Relaxed structures: MgPbSSe

One point defect at a time was put into MgPbSSe: S vacancy; Pb-on-S antisite; Mg-on-Pb antisite (next to 2 S and 4 Se). The perfect cell has 32 atoms. Its lattice was held, and the atoms relaxed.

MgPbSSe (P2/m), relaxed in r2SCAN:
{"group": "P2/m", "cell": {"a": 6.956, "b": 4.018, "c": 7.123, "beta": 108.97}, "sites": [["Mg", "1f", 0, 0.5, 0.5], ["Mg", "1g", 0.5, 0, 0.5], ["Pb", "1a", 0, 0, 0], ["Pb", "1e", 0.5, 0.5, 0], ["S", "2m", 0.2379, 0, 0.7155], ["Se", "2n", 0.2617, 0.5, 0.2874]]}

A neutral S vacancy in MgPbSSe (P2/m), 32-atom cell, relaxed in r2SCAN:
31
Lattice="4.6385 0 6.7369 -6.9556 8.0364 -0.0015 -6.9556 -8.0364 -0.0015" pbc="T T T"
Pb -6.953 -4.034 0.009
Pb -6.953 4.034 0.009
Pb -0.005 0 0.06
S -9.255 0 1.821
S -2.323 -4.207 1.945
Se -5.775 -2.021 1.947
Se -5.775 2.021 1.947
S -2.323 4.207 1.945
S -2.267 0 2.04
Se -5.852 -6.085 2.071
Se -5.852 6.085 2.071
Mg -1.322 -2.307 3.197
Mg -11.291 0 3.201
Mg -1.322 2.307 3.197
Mg -8.125 -1.956 3.346
Mg -8.125 1.956 3.346
Mg -4.638 -4.063 3.403
Mg -4.636 0 3.406
Mg -4.638 4.063 3.403
Se -3.476 -6.073 4.842
S -6.987 -4.077 4.837
Se -3.458 -2.033 4.836
S -6.97 0 4.779
Se -3.458 2.033 4.836
S -6.987 4.077 4.837
Se -3.476 6.073 4.842
Pb -5.797 -2.021 6.728
Pb 1.057 -1.786 6.678
Pb -2.003 0 6.674
Pb 1.057 1.786 6.678
Pb -5.797 2.021 6.728

A neutral S vacancy in MgPbSSe (P2/m), 32-atom cell, relaxed in PBEsol:
31
Lattice="4.6094 0 6.6586 -6.912 7.9874 -0.0014 -6.912 -7.9874 -0.0014" pbc="T T T"
Pb -6.914 -4.01 0.027
Pb -6.914 4.01 0.027
Pb -0.003 0 0.052
S -9.179 0 1.787
S -2.315 -4.159 1.904
Se -5.74 -2.006 1.925
Se -5.74 2.006 1.925
S -2.315 4.159 1.904
Se -5.808 -6.046 2.035
S -2.254 0 2
Se -5.808 6.046 2.035
Mg -1.307 -2.26 3.172
Mg -11.225 0 3.173
Mg -1.307 2.26 3.172
Mg -8.074 -1.955 3.307
Mg -8.074 1.955 3.307
Mg -4.606 -4.022 3.363
Mg -4.603 0 3.362
Mg -4.606 4.022 3.363
S -6.93 0 4.738
Se -3.454 -6.023 4.792
S -6.935 -4.049 4.786
Se -3.434 -2.008 4.793
Se -3.434 2.008 4.793
S -6.935 4.049 4.786
Se -3.454 6.023 4.792
Pb -5.777 -2.002 6.646
Pb 1.053 -1.791 6.593
Pb -2.005 0 6.584
Pb 1.053 1.791 6.593
Pb -5.777 2.002 6.646

A neutral Pb-on-S antisite in MgPbSSe (P2/m), 32-atom cell, spin-polarized, relaxed in r2SCAN:
32
Lattice="4.6385 0 6.7369 -6.9556 8.0364 -0.0015 -6.9556 -8.0364 -0.0015" pbc="T T T"
Pb -0.016 0 0.03
Pb -3.488 -1.883 0.093
Pb -6.915 0 0.122
Pb -3.488 1.883 0.093
S -2.322 -4.209 1.95
S -9.221 0 1.912
S -2.357 0 1.872
S -2.322 4.209 1.95
Se -5.808 -6.023 1.958
Se -5.797 -2.015 1.972
Se -5.797 2.015 1.972
Se -5.808 6.023 1.958
Mg -1.257 -2.41 3.25
Mg -11.291 0 3.221
Mg -1.257 2.41 3.25
Mg -4.628 -4.048 3.399
Mg -8.119 -1.974 3.398
Mg -4.641 0 3.393
Mg -8.119 1.974 3.398
Mg -4.628 4.048 3.399
Pb -0.083 0 4.63
S -6.978 -3.949 4.82
Se -3.464 -2.018 4.793
S -6.961 0 4.821
Se -3.464 2.018 4.793
S -6.978 3.949 4.82
Se -3.476 -6.042 4.851
Se -3.476 6.042 4.851
Pb -2.285 -4.002 6.715
Pb -5.819 -2.03 6.673
Pb -5.819 2.03 6.673
Pb -2.285 4.002 6.715

A neutral Pb-on-S antisite in MgPbSSe (P2/m), 32-atom cell, spin-polarized, relaxed in PBEsol:
32
Lattice="4.6094 0 6.6586 -6.912 7.9874 -0.0014 -6.912 -7.9874 -0.0014" pbc="T T T"
Pb -6.873 -3.977 -0.002
Pb -0.024 0 0.034
Pb -6.873 3.977 -0.002
Pb -3.464 -1.906 0.063
Pb -6.843 0 0.073
Pb -3.464 1.906 0.063
Se -5.78 -6.006 1.949
S -2.324 -4.179 1.907
S -9.133 0 1.858
S -2.321 0 1.884
S -2.324 4.179 1.907
Se -5.78 6.006 1.949
Se -5.75 -2.01 1.954
Se -5.75 2.01 1.954
Mg -1.288 -2.357 3.2
Mg -11.192 0 3.186
Mg -1.288 2.357 3.2
Mg -4.605 0 3.348
Mg -4.612 -4.02 3.369
Mg -8.058 -1.966 3.356
Mg -8.058 1.966 3.356
Mg -4.612 4.02 3.369
Pb -0.045 0 4.537
Se -3.444 -5.992 4.799
S -6.93 -3.946 4.78
Se -3.456 -1.997 4.771
S -6.929 0 4.763
Se -3.456 1.997 4.771
S -6.93 3.946 4.78
Se -3.444 5.992 4.799
Pb -5.804 -2.003 6.6
Pb -5.804 2.003 6.6

A neutral Mg-on-Pb antisite (next to 2 S and 4 Se) in MgPbSSe (P2/m), 32-atom cell, relaxed in r2SCAN:
32
Lattice="4.6385 0 6.7369 -6.9556 8.0364 -0.0015 -6.9556 -8.0364 -0.0015" pbc="T T T"
Pb -6.987 -3.993 0.04
Pb -6.971 -0.002 0.02
Mg -0.024 -0.002 0.017
Pb -6.987 3.989 0.04
S -2.113 -0.002 1.732
Se -5.847 -6.111 1.83
Se -5.847 6.107 1.83
S -2.319 -4.048 1.947
S -2.319 4.044 1.947
Se -5.804 -1.965 2.011
S -9.289 -0.002 1.952
Se -5.804 1.961 2.011
Mg -4.278 -0.002 3.124
Mg -1.146 -2.051 3.329
Mg -1.146 2.047 3.329
Mg -4.633 -4.076 3.365
Mg -8.163 -1.978 3.39
Mg 2.312 -0.002 3.379
Mg -8.163 1.974 3.39
Mg -4.633 4.071 3.365
S -6.943 -4.027 4.801
Se -3.457 -1.987 4.758
S 0 -0.002 4.812
Se -3.457 1.983 4.758
S -6.943 4.023 4.801
Se -3.462 -6.097 4.928
Se -3.462 6.093 4.928
S -7.318 -0.002 5.122
Pb -5.856 -1.963 6.672
Pb 1.134 -2.034 6.683
Pb -5.856 1.959 6.672
Pb 1.134 2.03 6.683

A neutral Mg-on-Pb antisite (next to 2 S and 4 Se) in MgPbSSe (P2/m), 32-atom cell, relaxed in PBEsol:
32
Lattice="4.6094 0 6.6586 -6.912 7.9874 -0.0014 -6.912 -7.9874 -0.0014" pbc="T T T"
Pb -6.93 -3.969 0.023
Pb -6.922 -0.002 0.009
Mg -0.013 -0.002 0
Pb -6.93 3.965 0.023
S -2.11 -0.002 1.72
Se -5.82 -6.084 1.801
Se -5.82 6.08 1.801
S -2.314 -4.026 1.912
S -9.234 -0.002 1.906
S -2.314 4.022 1.912
Se -5.767 -1.967 1.974
Se -5.767 1.963 1.974
Mg -4.299 -0.002 3.114
Mg -4.61 -4.076 3.324
Mg -1.14 -2.025 3.302
Mg 2.293 -0.002 3.339
Mg -1.14 2.021 3.302
Mg -4.61 4.072 3.324
Mg -8.1 -1.966 3.357
Mg -8.1 1.962 3.357
Se -3.449 -1.988 4.712
Se -3.449 1.984 4.712
S -6.908 -4.008 4.75
S -0.009 -0.002 4.766
S -6.908 4.004 4.75
Se -3.432 -6.07 4.869
Se -3.432 6.066 4.869
S -7.238 -0.002 5.022
Pb -5.802 -1.957 6.611
Pb 1.135 -2.02 6.634
Pb -5.802 1.953 6.611
Pb 1.135 2.016 6.634
